Crystal record: Zr4Nb2C3N3 (P-3m1)

The starting structure is that of ZrN (Fm-3m), with 1/2 of the N replaced by C and 1/3 of the Zr replaced by Nb in one ordered arrangement.

VASP relaxed the cell in PBEsol, with PBE PAW potentials (C, N, Zr_sv, Nb_sv), a 520 eV cutoff, Gaussian smearing of 0.1 eV. A copy was also relaxed with the machine-learned potential PET-OMat-S.

Computing times, on virtual CPUs of a shared server
Method | k-points | One run
PBEsol (VASP) | 11×11×2 | 2.5 min on 2 CPUs
PET-OMat-S | n/a | under 1 s on 1 CPU
One run is the wall time to compute the 12-atom cell from scratch, at fixed geometry with those k-points, plus any analysis of its bands, orbitals and charges, which differs between methods.

The density of states is a broadened average over interpolated bands, and can be 20% or more from the value at the Fermi level itself. The formation energy's elemental references include diamond-cubic C. The k-mesh alone can make changes of about 3% in the density of states, so its trend here is hardly resolved.

Property | Method and value
Formation energy (eV/atom) | PBEsol gives −1.318, PET-OMat-S gives −1.211
Volume per atom (Å³) | PBEsol gives 11.74, PET-OMat-S gives 12.11
Bulk modulus (GPa) | PET-OMat-S gives 246
Density of states within 0.4 eV of E_F (states/eV per atom) | PBEsol gives 0.30

It has no band gap in PBEsol, and the states at the Fermi level are mainly Nb d and Zr d.

At 0 K, PET-OMat-S finds no imaginary vibration in a supercell of 48 atoms.

Trigonal, P-3m1 (No. 164), with a = 3.213 Å, c = 15.759 Å
C 2d (1/3, 2/3, 0.1713), 1b (0, 0, 1/2)
N 1a (0, 0, 0), 2d (2/3, 1/3, 0.3293)
Zr 2d (2/3, 1/3, 0.0871), 2d (1/3, 2/3, 0.4155)
Nb 2c (0, 0, 0.2480)